Relaxed structures: BaCaHfZrO6

Biaxial strain was applied to BaCaHfZrO6 in the (100) plane. Positive strain is tensile. The atoms and the rest of the lattice relaxed, so that the only stress is the imposed one.

BaCaHfZrO6 (I-4), -1% biaxial strain in the (100) plane, relaxed in r2SCAN (VASP):
{"group": "C2", "cell": {"a": 8.125, "b": 8.261, "c": 5.695, "beta": 134.49}, "sites": [["Ba", "2a", 0, 0.5001, 0], ["Ca", "2a", 0, 0.9999, 0], ["Hf", "2b", 0, 0.75, 0.5], ["O", "2b", 0, 0.5013, 0.5], ["O", "2b", 0, 0.9987, 0.5], ["O", "4c", 0.1932, 0.7709, 0.3882], ["O", "4c", 0.1966, 0.2291, 0.0045], ["Zr", "2b", 0, 0.25, 0.5]]}

BaCaHfZrO6 (I-4), -1% biaxial strain in the (100) plane, relaxed in PBEsol (VASP):
{"group": "C2", "cell": {"a": 8.077, "b": 8.232, "c": 5.661, "beta": 134.49}, "sites": [["Ba", "2a", 0, 0.5001, 0], ["Ca", "2a", 0, 0.9999, 0], ["Hf", "2b", 0, 0.75, 0.5], ["O", "2b", 0, 0.501, 0.5], ["O", "2b", 0, 0.999, 0.5], ["O", "4c", 0.1907, 0.7716, 0.3826], ["O", "4c", 0.1936, 0.2284, 0.0042], ["Zr", "2b", 0, 0.25, 0.5]]}

BaCaHfZrO6 (I-4), -0.5% biaxial strain in the (100) plane, relaxed in r2SCAN (VASP):
{"group": "C2", "cell": {"a": 8.13, "b": 8.302, "c": 5.724, "beta": 134.75}, "sites": [["Ba", "2a", 0, 0.5, 0], ["Ca", "2a", 0, 0, 0], ["Hf", "2b", 0, 0.75, 0.5], ["O", "2b", 0, 0.5013, 0.5], ["O", "2b", 0, 0.9987, 0.5], ["O", "4c", 0.193, 0.7708, 0.3885], ["O", "4c", 0.1963, 0.2292, 0.0038], ["Zr", "2b", 0, 0.25, 0.5]]}

BaCaHfZrO6 (I-4), -0.5% biaxial strain in the (100) plane, relaxed in PBEsol (VASP):
{"group": "C2", "cell": {"a": 8.082, "b": 8.273, "c": 5.689, "beta": 134.74}, "sites": [["Ba", "2a", 0, 0.5, 0], ["Ca", "2a", 0, 0.9999, 0], ["Hf", "2b", 0, 0.75, 0.5], ["O", "2b", 0, 0.5011, 0.5], ["O", "2b", 0, 0.9989, 0.5], ["O", "4c", 0.1905, 0.7716, 0.3829], ["O", "4c", 0.1933, 0.2284, 0.0034], ["Zr", "2b", 0, 0.25, 0.5]]}

BaCaHfZrO6 (I-4), +0.5% biaxial strain in the (100) plane, relaxed in r2SCAN (VASP):
{"group": "C2", "cell": {"a": 8.14, "b": 8.386, "c": 5.731, "beta": 134.75}, "sites": [["Ba", "2a", 0, 0.5, 0], ["Ca", "2a", 0, 0.0001, 0], ["Hf", "2b", 0, 0.25, 0.5], ["O", "2b", 0, 0.0014, 0.5], ["O", "2b", 0, 0.4986, 0.5], ["O", "4c", 0.1933, 0.2293, 0.389], ["O", "4c", 0.1965, 0.7707, 0.0038], ["Zr", "2b", 0, 0.75, 0.5]]}

BaCaHfZrO6 (I-4), +0.5% biaxial strain in the (100) plane, relaxed in PBEsol (VASP):
{"group": "C2", "cell": {"a": 8.091, "b": 8.356, "c": 5.696, "beta": 134.75}, "sites": [["Ba", "2a", 0, 0.5, 0], ["Ca", "2a", 0, 0.0001, 0], ["Hf", "2b", 0, 0.25, 0.5], ["O", "2b", 0, 0.0012, 0.5], ["O", "2b", 0, 0.4988, 0.5], ["O", "4c", 0.1907, 0.2284, 0.3834], ["O", "4c", 0.1935, 0.7716, 0.0034], ["Zr", "2b", 0, 0.75, 0.5]]}

BaCaHfZrO6 (I-4), +1% biaxial strain in the (100) plane, relaxed in r2SCAN (VASP):
{"group": "C2", "cell": {"a": 8.145, "b": 8.428, "c": 5.71, "beta": 134.5}, "sites": [["Ba", "2a", 0, 0.4999, 0], ["Ca", "2a", 0, 0.0002, 0], ["Hf", "2b", 0, 0.25, 0.5], ["O", "2b", 0, 0.0015, 0.5], ["O", "2b", 0, 0.4985, 0.5], ["O", "4c", 0.1937, 0.2293, 0.3892], ["O", "4c", 0.197, 0.7707, 0.0044], ["Zr", "2b", 0, 0.75, 0.5]]}

BaCaHfZrO6 (I-4), +1% biaxial strain in the (100) plane, relaxed in PBEsol (VASP):
{"group": "C2", "cell": {"a": 8.096, "b": 8.398, "c": 5.674, "beta": 134.49}, "sites": [["Ba", "2a", 0, 0.4999, 0], ["Ca", "2a", 0, 0.0002, 0], ["Hf", "2b", 0, 0.25, 0.5], ["O", "2b", 0, 0.0012, 0.5], ["O", "2b", 0, 0.4987, 0.5], ["O", "4c", 0.1912, 0.2284, 0.3836], ["O", "4c", 0.194, 0.7716, 0.004], ["Zr", "2b", 0, 0.75, 0.5]]}

BaCaHfZrO6 (I-4), +1% biaxial strain in the (100) plane, other dimensions held, relaxed in r2SCAN (VASP):
{"group": "C2", "cell": {"a": 8.176, "b": 8.428, "c": 5.752, "beta": 134.71}, "sites": [["Ba", "2a", 0, 0.5001, 0], ["Ca", "2a", 0, 0.9999, 0], ["Hf", "2b", 0, 0.75, 0.5], ["O", "2b", 0, 0.5015, 0.5], ["O", "2b", 0, 0.9985, 0.5], ["O", "4c", 0.1944, 0.7703, 0.9975], ["O", "4c", 0.1977, 0.2297, 0.3916], ["Zr", "2b", 0, 0.25, 0.5]]}

BaCaHfZrO6 (I-4), +1% biaxial strain in the (100) plane, other dimensions held, relaxed in PBEsol (VASP):
{"group": "C2", "cell": {"a": 8.127, "b": 8.398, "c": 5.718, "beta": 134.71}, "sites": [["Ba", "2a", 0, 0.5, 0], ["Ca", "2a", 0, 0.9999, 0], ["Hf", "2b", 0, 0.75, 0.5], ["O", "2b", 0, 0.5012, 0.5], ["O", "2b", 0, 0.9988, 0.5], ["O", "4c", 0.1919, 0.7711, 0.9981], ["O", "4c", 0.1947, 0.2289, 0.386], ["Zr", "2b", 0, 0.25, 0.5]]}
